Computed properties of YPdBC (P4/nmm)

The starting structure is a calculated one from the Alexandria database (agm002137580).

Structure relaxed by r2SCAN in our DFT code. Relaxed separately: PBEsol (our DFT code) and the machine-learned potential PET-MAD-S 1.6.

Computing times, on virtual CPUs of a shared AMD EPYC server
Method | k-points | One run
r2SCAN (our DFT code) | 9×9×5 | 32 s on 1 CPU
r2SCAN (VASP) | 9×9×5 | not given
PBEsol (our DFT code) | 9×9×5 | 21 s on 1 CPU
r2SCAN+D3(BJ) (our DFT code) | 9×9×5 | 23 s on 1 CPU
HSE06 (our DFT code) | 9×9×5 | 44 s on 6 CPUs
PET-MAD-S 1.6 | n/a | under 1 s on 1 CPU
One run is the wall time to compute the 8-atom cell from scratch, at fixed geometry with those k-points, plus any analysis of its bands, orbitals and charges, which differs between methods.

The formation energy's elemental references include diamond-cubic C. The density of states is a broadened average over interpolated bands, and can be 20% or more from the value at the Fermi level itself.

{"space_group": "P4/nmm (No. 129, origin choice 1)", "abc_angstrom": [3.739, 3.739, 7.769], "angles": [90, 90, 90], "sites": [["B", "2c", 0, 0.5, 0.1621], ["C", "2c", 0, 0.5, 0.3509], ["Y", "2c", 0.5, 0, 0.3409], ["Pd", "2a", 0, 0, 0]]}

Formation energy (eV/atom): r2SCAN gives −0.667, PBEsol gives −0.575, PET-MAD-S 1.6 gives −0.650
Volume per atom (Å³): r2SCAN gives 13.57, PBEsol gives 13.25, PET-MAD-S 1.6 gives 13.58
Bulk modulus (GPa): PBEsol gives 167, PET-MAD-S 1.6 gives 148
Density of states at E_F (states/eV per atom): r2SCAN gives 0.19, PBEsol gives 0.20
Shear modulus (GPa): PBEsol gives 84, PET-MAD-S 1.6 gives 82
Debye temperature from elasticity (K): PBEsol gives 491, PET-MAD-S 1.6 gives 487
Highest phonon at Γ (cm⁻¹): PBEsol gives 1168, PET-MAD-S 1.6 gives 1169

It has no band gap in r2SCAN. It has none in HSE06 either.

At 0 K, PBEsol finds no imaginary vibration at the zone centre.